Orthorhombic Er2Cr3Ge from first principles

The starting structure is that of Sc2Fe3Si (P63/mmc), with Sc replaced by Er, Fe replaced by Cr, and Si replaced by Ge.

Method
VASP relaxed the atoms and the lattice in PBE, with PBE PAW potentials (Cr_pv, Ge_d, Er_3), a 520 eV cutoff, Gaussian smearing of 0.1 eV and 6×6×3 k-points along the computed cell's own vectors. The spins are collinear and spin–orbit coupling is left out, so no moment has an orbital part. An atom's moment is the part within a sphere round it, so the atoms' moments needn't add up to the cell's. In a test, such moments on V to Ni lay typically 0.2 to 0.4 μB from measured ordered moments. In a test, a search of spin orders like the one below ended with antiparallel spins for three in four known antiferromagnets, and with parallel ones for seven in eight ferromagnets.

Computing times, on virtual CPUs of a shared server
Method | k-points | Work | Runs | Total CPU time
PBE (VASP) | 6×6×3 | 1 cell of 12 atoms, relaxed | 10 | 9.2 h
A total includes any relaxation, mostly from another method's geometry, and further runs for band edges, spin states, other properties or references, whose cells and meshes can differ.

The relaxed crystal lies within 0.1 Å of the higher symmetry Cmcm. In a test of crystals so near a higher symmetry, about one in twenty had stopped over 1 meV per atom short of its minimum. The 4f electrons of Er are frozen in the core, as in Er³⁺, so no computed moment includes theirs. By Hund's rules the free ion has 9 μB, from spin and orbit together, and a crystal's field can lower that. The PBE formation energy is against the pure elements, each relaxed by the same method, and has no fitted corrections. In a test on known compounds, such values lay typically 0.05 eV per atom from measured enthalpies, and over 0.18 in one case of ten. It doesn't show whether the crystal is stable against other compounds.

Structure
The crystal is orthorhombic (Ama2). Its 12-atom cell in JSON:
{"lattice_angstrom": [[5.2378, 0.0, 0.0], [-2.6189, 4.5842, 0.0], [0.0, 0.0, 8.7606]], "species": ["Cr", "Cr", "Cr", "Cr", "Cr", "Cr", "Ge", "Ge", "Er", "Er", "Er", "Er"], "fractional": [[0.1878, 0.8188, 0.25], [0.1701, 0.3434, 0.25], [0.6343, 0.8218, 0.25], [0.8125, 0.1782, 0.75], [0.8266, 0.6566, 0.75], [0.369, 0.1812, 0.75], [0.0004, 0.0, 0.5], [0.0004, 0.0, 0.0], [0.333, 0.6666, 0.935], [0.6664, 0.3334, 0.065], [0.6664, 0.3334, 0.435], [0.333, 0.6666, 0.565]]}

Spin moments in μB, without the 4f electrons of Er, in the same order of atoms:
PBE: −1.21 2.25 −1.37 1.34 −2.26 1.24 0.00 0.00 −0.01 0.01 0.01 −0.01

Results
Property | Method and value
Net spin moment of the 12-atom cell, without the 4f electrons of Er | PBE gives 0.00 μB
Formation energy | PBE gives −0.028 eV/atom
Volume | PBE gives 17.53 Å³ per atom

In PBE the state given has antiparallel spins that cancel, and no gap or one of under 0.1 eV. Its spins started with sizes of 3 μB on Cr. The crystal was first relaxed from a start with parallel spins, and two other patterns of signs were then tried at that geometry. The lower lay 23 meV per atom of Cr below the first state, so it was relaxed in its turn and is the one given. The first had no atom with a moment of 0.1 μB or more, with a net moment of 0.00 μB for this cell. An order that wasn't tried may lie lower. The relaxation kept the symmetry of the atoms and their starting spins. Any distortions of under 0.02 Å were then averaged out. The crystal started in the space group P63/mmc and ended in Ama2. That change may belong to this one state at 0 K, and need not be seen in a sample.